Relaxed structures: NiSi

Shear strain was applied to NiSi between [001] and [110]. The strain is the decrease of the right angle between them, in hundredths of a radian. Only the atoms relaxed in the strained cells.

NiSi (P213), +1.5% shear strain between [001] and [110], relaxed in r2SCAN (VASP):
8
Lattice="0.0237 3.157 -3.157 0.0237 3.157 3.157 4.4647 0.0335 0" pbc="T T T"
Ni 0.683 3.162 -2.215
Si 2.932 2.564 -1.575
Si 1.579 4.747 -0.616
Si 0.703 2.192 0.003
Ni 3.831 4.126 -0.003
Ni 2.914 1.602 0.644
Ni 1.598 3.81 1.574
Si 3.81 3.186 2.187

NiSi (P213), +1.5% shear strain between [001] and [110], relaxed in PBEsol (VASP):
8
Lattice="0.0237 3.1602 -3.1602 0.0237 3.1602 3.1602 4.4691 0.0335 0" pbc="T T T"
Ni 0.685 3.166 -2.214
Si 2.937 2.569 -1.577
Si 1.58 4.752 -0.613
Si 0.705 2.192 0.002
Ni 3.834 4.132 -0.003
Ni 2.918 1.604 0.642
Ni 1.597 3.811 1.576
Si 3.81 3.189 2.188

NiSi (P213), +3% shear strain between [001] and [110], relaxed in r2SCAN (VASP):
8
Lattice="0.0474 3.157 -3.157 0.0474 3.157 3.157 4.4647 0.067 0" pbc="T T T"
Ni 0.701 3.166 -2.211
Si 2.949 2.583 -1.57
Si 1.609 4.758 -0.62
Si 0.722 2.193 0.006
Ni 3.86 4.157 -0.006
Ni 2.932 1.626 0.648
Ni 1.626 3.824 1.569
Si 3.838 3.217 2.184

NiSi (P213), +3% shear strain between [001] and [110], relaxed in PBEsol (VASP):
8
Lattice="0.0474 3.1602 -3.1602 0.0474 3.1602 3.1602 4.4691 0.067 0" pbc="T T T"
Ni 0.704 3.171 -2.21
Si 2.954 2.589 -1.574
Si 1.612 4.763 -0.616
Si 0.725 2.193 0.005
Ni 3.864 4.162 -0.006
Ni 2.937 1.629 0.646
Ni 1.624 3.824 1.571
Si 3.837 3.219 2.186

NiSi (P213), +4.5% shear strain between [001] and [110], relaxed in r2SCAN (VASP):
8
Lattice="0.071 3.157 -3.157 0.071 3.157 3.157 4.4647 0.1005 0" pbc="T T T"
Ni 0.719 3.169 -2.206
Si 2.965 2.603 -1.566
Si 1.639 4.769 -0.626
Si 0.742 2.193 0.01
Ni 3.889 4.188 -0.009
Ni 2.952 1.652 0.653
Ni 1.655 3.837 1.563
Si 3.867 3.248 2.182

NiSi (P213), +4.5% shear strain between [001] and [110], relaxed in PBEsol (VASP):
8
Lattice="0.0711 3.1602 -3.1602 0.0711 3.1602 3.1602 4.4691 0.1006 0" pbc="T T T"
Ni 0.722 3.174 -2.206
Si 2.97 2.609 -1.571
Si 1.643 4.774 -0.62
Si 0.745 2.193 0.007
Ni 3.894 4.192 -0.009
Ni 2.957 1.655 0.651
Ni 1.651 3.836 1.564
Si 3.864 3.25 2.184
